Relaxed structures: Li2Sn3GeTe6

In Li2Sn3GeTe6, every Ge atom was replaced by Si or Pb. Each began in the structure of Li2Sn3GeTe6, and the atoms and the lattice relaxed within its symmetry.

Li2Sn3SiTe6 (C2/m), relaxed in PBEsol (VASP):
{"group": "C2/m", "cell": {"a": 18.382, "b": 4.192, "c": 8.5, "beta": 103.09}, "sites": [["Li", "4i", 0.1684, 0.5, 0.8355], ["Si", "2c", 0, 0, 0.5], ["Sn", "2a", 0, 0, 0], ["Sn", "4i", 0.1676, 0.5, 0.3326], ["Te", "4i", 0.0037, 0.5, 0.7326], ["Te", "4i", 0.1587, 0, 0.5921], ["Te", "4i", 0.1711, 0, 0.0769]]}

Li2Sn3PbTe6 (C2/m), relaxed in PBEsol (VASP):
{"group": "C2/m", "cell": {"a": 18.886, "b": 4.312, "c": 8.729, "beta": 104.31}, "sites": [["Li", "4i", 0.1717, 0.5, 0.8397], ["Pb", "2c", 0, 0, 0.5], ["Sn", "2a", 0, 0, 0], ["Sn", "4i", 0.1645, 0.5, 0.332], ["Te", "4i", 0.0083, 0.5, 0.7622], ["Te", "4i", 0.168, 0, 0.0829], ["Te", "4i", 0.1709, 0, 0.5955]]}

Li2Sn3PbTe6 (C2/m), held on the lattice of Li2Sn3GeTe6, relaxed in r2SCAN (VASP):
{"group": "C2/m", "cell": {"a": 18.749, "b": 4.28, "c": 8.647, "beta": 103.56}, "sites": [["Li", "4i", 0.1715, 0.5, 0.8336], ["Pb", "2c", 0, 0, 0.5], ["Sn", "2a", 0, 0, 0], ["Sn", "4i", 0.1652, 0.5, 0.3286], ["Te", "4i", 0.009, 0.5, 0.7628], ["Te", "4i", 0.1686, 0, 0.0789], ["Te", "4i", 0.1709, 0, 0.5959]]}

Li2Sn3PbTe6 (C2/m), held on the lattice of Li2Sn3GeTe6, relaxed in PBEsol (VASP):
{"group": "C2/m", "cell": {"a": 18.503, "b": 4.23, "c": 8.524, "beta": 103.37}, "sites": [["Li", "4i", 0.1722, 0.5, 0.8405], ["Pb", "2c", 0, 0, 0.5], ["Sn", "2a", 0, 0, 0], ["Sn", "4i", 0.1634, 0.5, 0.3325], ["Te", "4i", 0.011, 0.5, 0.7631], ["Te", "4i", 0.1689, 0, 0.0787], ["Te", "4i", 0.1713, 0, 0.6011]]}
